Relaxed structures: Ba2AgO4

Films of Ba2AgO4 with (001) faces were cut to different thicknesses. Each has the bulk's composition, and bare surfaces. Indices refer to the conventional cell of the ordered crystal (I4/mmm). The in-plane lattice was held at the bulk's, and all atoms relaxed.

Ba2AgO4 (I4/mmm), relaxed in PBEsol (our DFT code):
{"group": "I4/mmm", "cell": {"a": 4.136, "c": 12.885}, "sites": [["Ag", "2a", 0, 0, 0], ["Ba", "4e", 0, 0, 0.3578], ["O", "4c", 0, 0.5, 0], ["O", "4e", 0, 0, 0.1581]]}

Ba2AgO4 (I4/mmm), relaxed in r2SCAN-L (VASP):
{"group": "I4/mmm", "cell": {"a": 4.177, "c": 13.056}, "sites": [["Ag", "2a", 0, 0, 0], ["Ba", "4e", 0, 0, 0.3582], ["O", "4c", 0, 0.5, 0], ["O", "4e", 0, 0, 0.1585]]}

The (001) surface of Ba2AgO4 (I4/mmm), 6.4 Å film, relaxed in r2SCAN (our DFT code):
7
Lattice="4.1638 0 0 0 4.1638 0 0 0 17.0746" pbc="T T F"
O 2.082 2.082 6.496
Ba 0 0 6.691
O 2.082 0 8.537
O 0 2.082 8.537
Ag 2.082 2.082 8.537
Ba 0 0 10.384
O 2.082 2.082 10.578

The (001) surface of Ba2AgO4 (I4/mmm), 6.4 Å film, relaxed in PBEsol (our DFT code):
7
Lattice="4.1357 0 0 0 4.1357 0 0 0 17.0746" pbc="T T F"
O 2.068 2.068 6.508
Ba 0 0 6.715
O 2.068 0 8.537
O 0 2.068 8.537
Ag 2.068 2.068 8.537
Ba 0 0 10.36
O 2.068 2.068 10.566

The (001) surface of Ba2AgO4 (I4/mmm), 12.9 Å film, relaxed in r2SCAN (our DFT code):
14
Lattice="4.1638 0 0 0 4.1638 0 0 0 23.5174" pbc="T T F"
O 2.082 2.082 6.463
Ba 0 0 6.654
O 2.082 0 8.459
O 0 2.082 8.459
Ag 2.082 2.082 8.493
Ba 0 0 10.354
O 2.082 2.082 10.552
O 0 0 12.965
Ba 2.082 2.082 13.164
Ag 0 0 15.024
O 2.082 0 15.058
O 0 2.082 15.058
Ba 2.082 2.082 16.863
O 0 0 17.054

The (001) surface of Ba2AgO4 (I4/mmm), 12.9 Å film, relaxed in PBEsol (our DFT code):
14
Lattice="4.1357 0 0 0 4.1357 0 0 0 23.5174" pbc="T T F"
O 2.068 2.068 6.518
Ba 0 0 6.716
O 2.068 0 8.492
O 0 2.068 8.492
Ag 2.068 2.068 8.539
Ba 0 0 10.373
O 2.068 2.068 10.586
O 0 0 12.931
Ba 2.068 2.068 13.144
Ag 0 0 14.978
O 2.068 0 15.025
O 0 2.068 15.025
Ba 2.068 2.068 16.802
O 0 0 16.999

The (001) surface of Ba2AgO4 (I4/mmm), 19.3 Å film, relaxed in r2SCAN (our DFT code):
21
Lattice="4.1638 0 0 0 4.1638 0 0 0 29.9601" pbc="T T F"
O 2.082 2.082 6.418
Ba 0 0 6.61
O 2.082 0 8.416
O 0 2.082 8.416
Ag 2.082 2.082 8.449
Ba 0 0 10.314
O 2.082 2.082 10.506
O 0 0 12.929
Ba 2.082 2.082 13.129
Ag 0 0 14.98
O 2.082 0 14.98
O 0 2.082 14.98
Ba 2.082 2.082 16.831
O 0 0 17.031
O 2.082 2.082 19.455
Ba 0 0 19.647
O 2.082 0 21.544
O 0 2.082 21.544
Ag 2.082 2.082 21.511
Ba 0 0 23.35
O 2.082 2.082 23.542

The (001) surface of Ba2AgO4 (I4/mmm), 19.3 Å film, relaxed in PBEsol (our DFT code):
21
Lattice="4.1357 0 0 0 4.1357 0 0 0 29.9601" pbc="T T F"
O 2.068 2.068 6.516
Ba 0 0 6.715
O 2.068 0 8.493
O 0 2.068 8.493
Ag 2.068 2.068 8.538
Ba 0 0 10.378
O 2.068 2.068 10.581
O 0 0 12.939
Ba 2.068 2.068 13.151
Ag 0 0 14.98
O 2.068 0 14.98
O 0 2.068 14.98
Ba 2.068 2.068 16.809
O 0 0 17.022
O 2.068 2.068 19.379
Ba 0 0 19.582
Ag 2.068 2.068 21.422
O 2.068 0 21.467
O 0 2.068 21.467
Ba 0 0 23.245
O 2.068 2.068 23.444

The (001) surface of Ba2AgO4 (I4/mmm), 19.3 Å film, relaxed in r2SCAN-L (VASP):
21
Lattice="4.1771 0 0 0 4.1771 0 0 0 29.9601" pbc="T T F"
O 2.089 2.089 6.402
Ba 0 0 6.616
O 2.089 0 8.414
O 0 2.089 8.414
Ag 2.089 2.089 8.457
Ba 0 0 10.317
O 2.089 2.089 10.532
O 0 0 12.91
Ba 2.089 2.089 13.134
Ag 0 0 14.98
O 2.089 0 14.98
O 0 2.089 14.98
Ba 2.089 2.089 16.826
O 0 0 17.05
O 2.089 2.089 19.428
Ba 0 0 19.643
O 2.089 0 21.546
O 0 2.089 21.546
Ag 2.089 2.089 21.504
Ba 0 0 23.344
O 2.089 2.089 23.558
